Relaxed structures: Pt12PdIn3

One point defect at a time was put into Pt12PdIn3: In vacancy (site 1 of 2); In vacancy (site 2 of 2); Pd-on-In antisite (site 2 of 2). The perfect cell has 32 atoms. Its lattice was held, and the atoms relaxed.

A neutral In vacancy (site 1 of 2) in Pt12PdIn3 (P4/mmm), 32-atom cell, relaxed in r2SCAN:
{"group": "I4/mmm", "cell": {"a": 5.667, "c": 31.737}, "sites": [["In", "2b", 0, 0, 0.5], ["In", "4e", 0, 0, 0.1249], ["In", "4e", 0, 0, 0.3768], ["Pd", "4e", 0, 0, 0.2497], ["Pt", "4c", 0, 0.5, 0], ["Pt", "4d", 0, 0.5, 0.25], ["Pt", "8g", 0, 0.5, 0.1247], ["Pt", "16m", 0.2452, 0.2452, 0.0605], ["Pt", "16m", 0.2492, 0.2492, 0.3118]]}

A neutral In vacancy (site 1 of 2) in Pt12PdIn3 (P4/mmm), 32-atom cell, relaxed in PBEsol:
{"group": "I4/mmm", "cell": {"a": 5.636, "c": 31.56}, "sites": [["In", "2b", 0, 0, 0.5], ["In", "4e", 0, 0, 0.125], ["In", "4e", 0, 0, 0.377], ["Pd", "4e", 0, 0, 0.2497], ["Pt", "4c", 0, 0.5, 0], ["Pt", "4d", 0, 0.5, 0.25], ["Pt", "8g", 0, 0.5, 0.1249], ["Pt", "16m", 0.2449, 0.2449, 0.0604], ["Pt", "16m", 0.2492, 0.2492, 0.3116]]}

A neutral In vacancy (site 2 of 2) in Pt12PdIn3 (P4/mmm), 32-atom cell, relaxed in r2SCAN:
{"group": "I4mm", "cell": {"a": 5.667, "c": 31.737}, "sites": [["In", "2a", 0, 0, 0.2487], ["In", "2a", 0, 0, 0.376], ["In", "2a", 0, 0, 0.6236], ["In", "2a", 0, 0, 0.7466], ["In", "2a", 0, 0, 0.8764], ["Pd", "2a", 0, 0, 0.0014], ["Pd", "2a", 0, 0, 0.5023], ["Pt", "4b", 0, 0.5, 0.002], ["Pt", "4b", 0, 0.5, 0.1237], ["Pt", "4b", 0, 0.5, 0.2482], ["Pt", "4b", 0, 0.5, 0.3768], ["Pt", "8c", 0.2442, 0.2442, 0.0636], ["Pt", "8c", 0.2449, 0.2449, 0.1839], ["Pt", "8c", 0.2492, 0.2492, 0.8123], ["Pt", "8c", 0.2493, 0.2493, 0.4402]]}

A neutral In vacancy (site 2 of 2) in Pt12PdIn3 (P4/mmm), 32-atom cell, relaxed in PBEsol:
{"group": "I4mm", "cell": {"a": 5.636, "c": 31.56}, "sites": [["In", "2a", 0, 0, 0.2487], ["In", "2a", 0, 0, 0.376], ["In", "2a", 0, 0, 0.6236], ["In", "2a", 0, 0, 0.7465], ["In", "2a", 0, 0, 0.8765], ["Pd", "2a", 0, 0, 0.0015], ["Pd", "2a", 0, 0, 0.5024], ["Pt", "4b", 0, 0.5, 0.002], ["Pt", "4b", 0, 0.5, 0.1236], ["Pt", "4b", 0, 0.5, 0.2482], ["Pt", "4b", 0, 0.5, 0.3769], ["Pt", "8c", 0.2443, 0.2443, 0.0634], ["Pt", "8c", 0.2447, 0.2447, 0.1837], ["Pt", "8c", 0.2491, 0.2491, 0.8123], ["Pt", "8c", 0.2493, 0.2493, 0.4404]]}

A neutral Pd-on-In antisite (site 2 of 2) in Pt12PdIn3 (P4/mmm), 32-atom cell, relaxed in r2SCAN:
{"group": "I4mm", "cell": {"a": 5.667, "c": 31.737}, "sites": [["In", "2a", 0, 0, 0.2497], ["In", "2a", 0, 0, 0.3765], ["In", "2a", 0, 0, 0.6237], ["In", "2a", 0, 0, 0.7487], ["In", "2a", 0, 0, 0.8765], ["Pd", "2a", 0, 0, 0.0006], ["Pd", "2a", 0, 0, 0.1226], ["Pd", "2a", 0, 0, 0.5017], ["Pt", "4b", 0, 0.5, 0.0004], ["Pt", "4b", 0, 0.5, 0.1236], ["Pt", "4b", 0, 0.5, 0.2493], ["Pt", "4b", 0, 0.5, 0.3766], ["Pt", "8c", 0.248, 0.248, 0.1858], ["Pt", "8c", 0.2488, 0.2488, 0.0617], ["Pt", "8c", 0.2495, 0.2495, 0.4396], ["Pt", "8c", 0.2498, 0.2498, 0.813]]}

A neutral Pd-on-In antisite (site 2 of 2) in Pt12PdIn3 (P4/mmm), 32-atom cell, relaxed in PBEsol:
{"group": "I4mm", "cell": {"a": 5.636, "c": 31.56}, "sites": [["In", "2a", 0, 0, 0.2498], ["In", "2a", 0, 0, 0.3765], ["In", "2a", 0, 0, 0.6237], ["In", "2a", 0, 0, 0.7486], ["In", "2a", 0, 0, 0.8766], ["Pd", "2a", 0, 0, 0.0007], ["Pd", "2a", 0, 0, 0.1225], ["Pd", "2a", 0, 0, 0.5017], ["Pt", "4b", 0, 0.5, 0.0005], ["Pt", "4b", 0, 0.5, 0.1235], ["Pt", "4b", 0, 0.5, 0.2493], ["Pt", "4b", 0, 0.5, 0.3767], ["Pt", "8c", 0.2477, 0.2477, 0.1856], ["Pt", "8c", 0.2486, 0.2486, 0.0616], ["Pt", "8c", 0.2496, 0.2496, 0.4398], ["Pt", "8c", 0.2497, 0.2497, 0.813]]}
